Relaxed structures: RbSe

In RbSe, one Se atom in 18 (site 2 of 2) was replaced by Te or Bi. All runs used one cell of 36 atoms, in which the atoms and the lattice relaxed.

RbSe (P31m), relaxed in r2SCAN (VASP):
{"group": "P31m", "cell": {"a": 9.346, "c": 6.251}, "sites": [["Rb", "3c", 0, 0.3526, 0.5], ["Rb", "3c", 0, 0.6874, 0], ["Se", "1a", 0, 0, 0.3076], ["Se", "1a", 0, 0, 0.6925], ["Se", "2b", "1/3", "2/3", 0.1937], ["Se", "2b", "1/3", "2/3", 0.8062]]}

RbSe (started in P31m), relaxed in PBEsol (VASP):
{"group": "P-62m", "cell": {"a": 9.296, "c": 6.013}, "sites": [["Rb", "3f", 0, 0.6511, 0], ["Rb", "3g", 0, 0.3168, 0.5], ["Se", "2e", 0, 0, 0.2006], ["Se", "4h", "1/3", "2/3", 0.2983]]}

Te substituting for Se (site 2 of 2) in RbSe (P31m), 1 in 18, relaxed in r2SCAN (VASP):
{"group": "R3", "cell": {"a": 16.252, "c": 18.837}, "sites": [["Rb", "9b", 0.0975, 0.2146, 0.4993], ["Rb", "9b", 0.0986, 0.2162, 0.8334], ["Rb", "9b", 0.1018, 0.2234, 0.1699], ["Rb", "9b", 0.2057, 0.7733, 0.6651], ["Rb", "9b", 0.2085, 0.7709, 0.9988], ["Rb", "9b", 0.2087, 0.7703, 0.3338], ["Se", "3a", 0, 0, 0.2685], ["Se", "3a", 0, 0, 0.3972], ["Se", "3a", 0, 0, 0.6021], ["Se", "3a", 0, 0, 0.7308], ["Se", "3a", 0, 0, 0.9315], ["Se", "9b", 0, 0.3344, 0.0645], ["Se", "9b", 0.0004, 0.6656, 0.2302], ["Se", "9b", 0.0007, 0.334, 0.2693], ["Se", "9b", 0.0008, 0.6657, 0.1025], ["Te", "3a", 0, 0, 0.0697]]}

Te substituting for Se (site 2 of 2) in RbSe (P31m), 1 in 18, relaxed in PBEsol (VASP):
{"group": "R3", "cell": {"a": 16.164, "c": 18.107}, "sites": [["Rb", "9b", 0.0998, 0.2156, 0.8326], ["Rb", "9b", 0.1011, 0.2173, 0.1669], ["Rb", "9b", 0.1044, 0.2247, 0.5031], ["Rb", "9b", 0.2087, 0.7745, 0.9986], ["Rb", "9b", 0.2113, 0.7722, 0.3317], ["Rb", "9b", 0.2116, 0.7717, 0.6674], ["Se", "3a", 0, 0, 0.0672], ["Se", "3a", 0, 0, 0.2623], ["Se", "3a", 0, 0, 0.5984], ["Se", "3a", 0, 0, 0.7327], ["Se", "3a", 0, 0, 0.9331], ["Se", "9b", 0.0001, 0.3344, 0.4005], ["Se", "9b", 0.0001, 0.3327, 0.9332], ["Se", "9b", 0.0004, 0.6654, 0.5663], ["Se", "9b", 0.0009, 0.6685, 0.7664], ["Te", "3a", 0, 0, 0.4063]]}

Bi substituting for Se (site 2 of 2) in RbSe (P31m), 1 in 18, spin-polarized, relaxed in r2SCAN (VASP):
{"group": "R3", "cell": {"a": 16.292, "c": 18.865}, "sites": [["Bi", "3a", 0, 0, 0.4086], ["Rb", "9b", 0.0969, 0.2138, 0.8318], ["Rb", "9b", 0.098, 0.2143, 0.1674], ["Rb", "9b", 0.1037, 0.5418, 0.1714], ["Rb", "9b", 0.2041, 0.7748, 0.9986], ["Rb", "9b", 0.2085, 0.7711, 0.3305], ["Rb", "9b", 0.2092, 0.7699, 0.6672], ["Se", "3a", 0, 0, 0.063], ["Se", "3a", 0, 0, 0.2661], ["Se", "3a", 0, 0, 0.5996], ["Se", "3a", 0, 0, 0.7283], ["Se", "3a", 0, 0, 0.9344], ["Se", "9b", 0.0003, 0.3324, 0.9362], ["Se", "9b", 0.0004, 0.6642, 0.5633], ["Se", "9b", 0.0012, 0.6648, 0.4357], ["Se", "9b", 0.0019, 0.3334, 0.7312]]}

Bi substituting for Se (site 2 of 2) in RbSe (P31m), 1 in 18, spin-polarized, relaxed in PBEsol (VASP):
{"group": "R3", "cell": {"a": 16.214, "c": 18.107}, "sites": [["Bi", "3a", 0, 0, 0.079], ["Rb", "9b", 0.099, 0.2147, 0.4987], ["Rb", "9b", 0.1006, 0.2157, 0.8343], ["Rb", "9b", 0.1019, 0.543, 0.8375], ["Rb", "9b", 0.2072, 0.7761, 0.6657], ["Rb", "9b", 0.2112, 0.7724, 0.9963], ["Rb", "9b", 0.2121, 0.7713, 0.3342], ["Se", "3a", 0, 0, 0.2625], ["Se", "3a", 0, 0, 0.3969], ["Se", "3a", 0, 0, 0.5991], ["Se", "3a", 0, 0, 0.7335], ["Se", "3a", 0, 0, 0.9302], ["Se", "9b", 0.0001, 0.3354, 0.0673], ["Se", "9b", 0.0004, 0.3325, 0.6001], ["Se", "9b", 0.0005, 0.664, 0.2328], ["Se", "9b", 0.0016, 0.6646, 0.0994]]}
